Relaxed structures: K5PdO2Br

One point defect at a time was put into K5PdO2Br: Pd-on-Br antisite; Br-on-Pd antisite; K interstitial. The perfect cell has 36 atoms. Its lattice was held, and the atoms relaxed.

K5PdO2Br (P4/mmm), relaxed in r2SCAN:
{"group": "P4/mmm", "cell": {"a": 5.248, "c": 9.146}, "sites": [["Br", "1c", 0.5, 0.5, 0], ["K", "1a", 0, 0, 0], ["K", "4i", 0, 0.5, 0.287], ["O", "2g", 0, 0, 0.2741], ["Pd", "1b", 0, 0, 0.5]]}

K5PdO2Br (P4/mmm), relaxed in PBEsol:
{"group": "P4/mmm", "cell": {"a": 5.231, "c": 9.06}, "sites": [["Br", "1c", 0.5, 0.5, 0], ["K", "1a", 0, 0, 0], ["K", "4i", 0, 0.5, 0.2878], ["O", "2g", 0, 0, 0.2744], ["Pd", "1b", 0, 0, 0.5]]}

K5PdO2Br (P4/mmm), relaxed in r2SCAN+rVV10:
{"group": "P4/mmm", "cell": {"a": 5.207, "c": 9.095}, "sites": [["Br", "1c", 0.5, 0.5, 0], ["K", "1a", 0, 0, 0], ["K", "4i", 0, 0.5, 0.2863], ["O", "2g", 0, 0, 0.2735], ["Pd", "1b", 0, 0, 0.5]]}

A neutral Pd-on-Br antisite in K5PdO2Br (P4/mmm), 36-atom cell, spin-polarized, relaxed in r2SCAN:
{"group": "I4/mmm", "cell": {"a": 10.495, "c": 18.293}, "sites": [["Br", "2a", 0, 0, 0], ["Br", "4c", 0, 0.5, 0], ["K", "8h", 0.2392, 0.2392, 0.5], ["K", "16n", 0, 0.2423, 0.36], ["K", "16n", 0, 0.2525, 0.1407], ["O", "16m", 0.2487, 0.2487, 0.139], ["Pd", "2b", 0, 0, 0.5], ["Pd", "8f", 0.25, 0.25, 0.25]]}

A neutral Pd-on-Br antisite in K5PdO2Br (P4/mmm), 36-atom cell, spin-polarized, relaxed in PBEsol:
{"group": "I4/mmm", "cell": {"a": 10.461, "c": 18.119}, "sites": [["Br", "2a", 0, 0, 0], ["Br", "4c", 0, 0.5, 0], ["K", "8h", 0.2381, 0.2381, 0.5], ["K", "16n", 0, 0.2419, 0.3593], ["K", "16n", 0, 0.2523, 0.1406], ["O", "16m", 0.2488, 0.2488, 0.1391], ["Pd", "2b", 0, 0, 0.5], ["Pd", "8f", 0.25, 0.25, 0.25]]}

A neutral Pd-on-Br antisite in K5PdO2Br (P4/mmm), 36-atom cell, spin-polarized, relaxed in r2SCAN+rVV10:
{"group": "I4/mmm", "cell": {"a": 10.414, "c": 18.191}, "sites": [["Br", "2a", 0, 0, 0], ["Br", "4c", 0, 0.5, 0], ["K", "8h", 0.2394, 0.2394, 0.5], ["K", "16n", 0, 0.2423, 0.3604], ["K", "16n", 0, 0.2526, 0.1403], ["O", "16m", 0.2487, 0.2487, 0.1387], ["Pd", "2b", 0, 0, 0.5], ["Pd", "8f", 0.25, 0.25, 0.25]]}

A neutral Br-on-Pd antisite in K5PdO2Br (P4/mmm), 36-atom cell, spin-polarized, relaxed in r2SCAN:
{"group": "I4/mmm", "cell": {"a": 10.495, "c": 18.293}, "sites": [["Br", "2a", 0, 0, 0], ["Br", "8f", 0.25, 0.25, 0.25], ["K", "4d", 0, 0.5, 0.25], ["K", "4e", 0, 0, 0.2526], ["K", "16n", 0, 0.2493, 0.3957], ["K", "16n", 0, 0.2546, 0.1077], ["O", "4e", 0, 0, 0.1152], ["O", "4e", 0, 0, 0.387], ["O", "8g", 0, 0.5, 0.1133], ["Pd", "2b", 0, 0, 0.5], ["Pd", "4c", 0, 0.5, 0]]}

A neutral Br-on-Pd antisite in K5PdO2Br (P4/mmm), 36-atom cell, spin-polarized, relaxed in PBEsol:
{"group": "I4/mmm", "cell": {"a": 10.461, "c": 18.119}, "sites": [["Br", "2a", 0, 0, 0], ["Br", "8f", 0.25, 0.25, 0.25], ["K", "4d", 0, 0.5, 0.25], ["K", "4e", 0, 0, 0.2527], ["K", "16n", 0, 0.2493, 0.3957], ["K", "16n", 0, 0.2545, 0.1079], ["O", "4e", 0, 0, 0.1154], ["O", "4e", 0, 0, 0.3873], ["O", "8g", 0, 0.5, 0.113], ["Pd", "2b", 0, 0, 0.5], ["Pd", "4c", 0, 0.5, 0]]}

A neutral Br-on-Pd antisite in K5PdO2Br (P4/mmm), 36-atom cell, spin-polarized, relaxed in r2SCAN+rVV10:
{"group": "I4/mmm", "cell": {"a": 10.414, "c": 18.191}, "sites": [["Br", "2a", 0, 0, 0], ["Br", "8f", 0.25, 0.25, 0.25], ["K", "4d", 0, 0.5, 0.25], ["K", "4e", 0, 0, 0.2524], ["K", "16n", 0, 0.2493, 0.3953], ["K", "16n", 0, 0.2543, 0.1079], ["O", "4e", 0, 0, 0.1154], ["O", "4e", 0, 0, 0.3866], ["O", "8g", 0, 0.5, 0.1136], ["Pd", "2b", 0, 0, 0.5], ["Pd", "4c", 0, 0.5, 0]]}

A neutral K interstitial in K5PdO2Br (P4/mmm), 36-atom cell, spin-polarized, relaxed in r2SCAN:
{"group": "I4/mmm", "cell": {"a": 10.495, "c": 18.293}, "sites": [["Br", "4d", 0, 0.5, 0.25], ["Br", "4e", 0, 0, 0.2537], ["K", "2b", 0, 0, 0.5], ["K", "8f", 0.25, 0.25, 0.25], ["K", "16n", 0, 0.2363, 0.1009], ["K", "16n", 0, 0.2734, 0.3856], ["O", "16m", 0.2467, 0.2467, 0.387], ["Pd", "8h", 0.2393, 0.2393, 0.5]]}

A neutral K interstitial in K5PdO2Br (P4/mmm), 36-atom cell, spin-polarized, relaxed in PBEsol:
{"group": "I4/mmm", "cell": {"a": 10.461, "c": 18.119}, "sites": [["Br", "4d", 0, 0.5, 0.25], ["Br", "4e", 0, 0, 0.2506], ["K", "2b", 0, 0, 0.5], ["K", "8f", 0.25, 0.25, 0.25], ["K", "16n", 0, 0.2375, 0.1015], ["K", "16n", 0, 0.2743, 0.3862], ["O", "16m", 0.2467, 0.2467, 0.3872], ["Pd", "8h", 0.2399, 0.2399, 0.5]]}

A neutral K interstitial in K5PdO2Br (P4/mmm), 36-atom cell, spin-polarized, relaxed in r2SCAN+rVV10:
{"group": "I4/mmm", "cell": {"a": 10.414, "c": 18.191}, "sites": [["Br", "4d", 0, 0.5, 0.25], ["Br", "4e", 0, 0, 0.2541], ["K", "2b", 0, 0, 0.5], ["K", "8f", 0.25, 0.25, 0.25], ["K", "16n", 0, 0.2363, 0.1012], ["K", "16n", 0, 0.274, 0.3853], ["O", "16m", 0.2467, 0.2467, 0.3867], ["Pd", "8h", 0.2393, 0.2393, 0.5]]}
